Relaxed structures: Al2O3

Films of Al2O3 with (100) faces were cut to different thicknesses. Each has the bulk's composition, and bare surfaces. The in-plane lattice was held at the bulk's, and all atoms relaxed.

The (100) surface of Al2O3 (C2/m), 5.7 Å film, relaxed in PBEsol (VASP):
10
Lattice="5.6382 0 0 0 2.9227 0 0 0 16.9759" pbc="T T F"
O 1.579 1.461 6.537
O 4.008 1.461 6.537
Al 2.793 0 6.822
Al 5.612 1.461 7.317
O 5.612 0 8.317
O 2.793 0 8.659
Al 2.793 1.461 9.659
Al 5.613 0 10.154
O 1.189 1.461 10.439
O 4.398 1.461 10.439

The (100) surface of Al2O3 (C2/m), 11.5 Å film, relaxed in PBEsol (VASP):
20
Lattice="5.6382 0 0 0 2.9227 0 0 0 22.7128" pbc="T T F"
O 1.574 1.461 6.55
O 4.021 1.461 6.57
Al 2.794 0 6.812
Al 5.621 1.461 7.382
O 5.635 0 8.395
O 2.775 0 8.636
Al 2.808 1.461 9.61
Al 5.561 0 10.278
O 4.38 1.461 10.39
O 1.241 1.461 10.473
O 0.091 0 12.24
O 2.591 0 12.322
Al 1.409 1.461 12.435
Al 4.163 0 13.103
O 4.196 1.461 14.077
O 1.335 1.461 14.318
Al 1.349 0 15.331
Al 4.176 1.461 15.901
O 2.95 0 16.143
O 5.396 0 16.163

The (100) surface of Al2O3 (C2/m), 17.2 Å film, relaxed in PBEsol (VASP):
30
Lattice="5.6382 0 0 0 2.9227 0 0 0 28.4497" pbc="T T F"
O 1.574 1.461 6.552
O 4.022 1.461 6.576
Al 2.794 0 6.814
Al 5.623 1.461 7.39
O 0.001 0 8.404
O 2.77 0 8.637
Al 2.808 1.461 9.608
Al 5.551 0 10.29
O 4.38 1.461 10.383
O 1.248 1.461 10.487
O 0.082 0 12.249
O 2.61 0 12.358
Al 1.418 1.461 12.425
Al 4.175 0 13.173
O 4.221 1.461 14.159
O 1.314 1.461 14.29
Al 1.36 0 15.277
Al 4.117 1.461 16.025
O 2.925 0 16.091
O 5.453 0 16.2
O 4.287 1.461 17.963
O 1.155 1.461 18.067
Al 5.622 0 18.16
Al 2.727 1.461 18.842
O 2.765 0 19.813
O 5.534 0 20.046
Al 5.551 1.461 21.06
Al 2.741 0 21.636
O 1.513 1.461 21.874
O 3.961 1.461 21.897

The (100) surface of Al2O3 (C2/m), 22.9 Å film, relaxed in PBEsol (VASP):
40
Lattice="5.6382 0 0 0 2.9227 0 0 0 34.1865" pbc="T T F"
O 1.573 1.461 6.555
O 4.021 1.461 6.579
Al 2.793 0 6.816
Al 5.622 1.461 7.392
O 0.001 0 8.406
O 2.769 0 8.639
Al 2.807 1.461 9.61
Al 5.549 0 10.293
O 4.379 1.461 10.384
O 1.248 1.461 10.49
O 0.081 0 12.252
O 2.61 0 12.365
Al 1.418 1.461 12.427
Al 4.176 0 13.181
O 4.225 1.461 14.169
O 1.309 1.461 14.292
Al 1.36 0 15.276
Al 4.105 1.461 16.037
O 2.924 0 16.085
O 5.459 0 16.213
O 4.279 1.461 17.973
Al 5.633 0 18.149
O 1.176 1.461 18.102
Al 2.74 1.461 18.911
O 2.791 0 19.895
O 5.513 0 20.018
Al 5.563 1.461 21.005
Al 2.682 0 21.759
O 1.49 1.461 21.821
O 4.019 1.461 21.934
O 2.852 0 23.696
O 5.359 0 23.802
Al 4.189 1.461 23.893
Al 1.293 0 24.577
O 1.331 1.461 25.547
O 4.099 1.461 25.78
Al 4.117 0 26.794
Al 1.307 1.461 27.371
O 0.079 0 27.608
O 2.527 0 27.632
